Relaxed structures: K8GaNbO8

In K8GaNbO8, every K atom was replaced by Na or Rb. Each began in the structure of K8GaNbO8, and the atoms and the lattice relaxed within its symmetry.

Rb8GaNbO8 (P-1), held on the lattice of K8GaNbO8, relaxed in PBE (VASP):
{"group": "P-1", "cell": {"a": 5.153, "b": 6.637, "c": 12.012, "alpha": 92.74, "beta": 90.05, "gamma": 112.66}, "sites": [["Ga", "1f", 0.5, 0, 0.5], ["Nb", "1a", 0, 0, 0], ["O", "2i", 0.0744, 0.1486, 0.1463], ["O", "2i", 0.1402, 0.2794, 0.9316], ["O", "2i", 0.3616, 0.7265, 0.5689], ["O", "2i", 0.4233, 0.8461, 0.3563], ["Rb", "2i", 0.0951, 0.1907, 0.7047], ["Rb", "2i", 0.2045, 0.4076, 0.4023], ["Rb", "2i", 0.292, 0.5837, 0.1085], ["Rb", "2i", 0.4031, 0.8063, 0.7861]]}
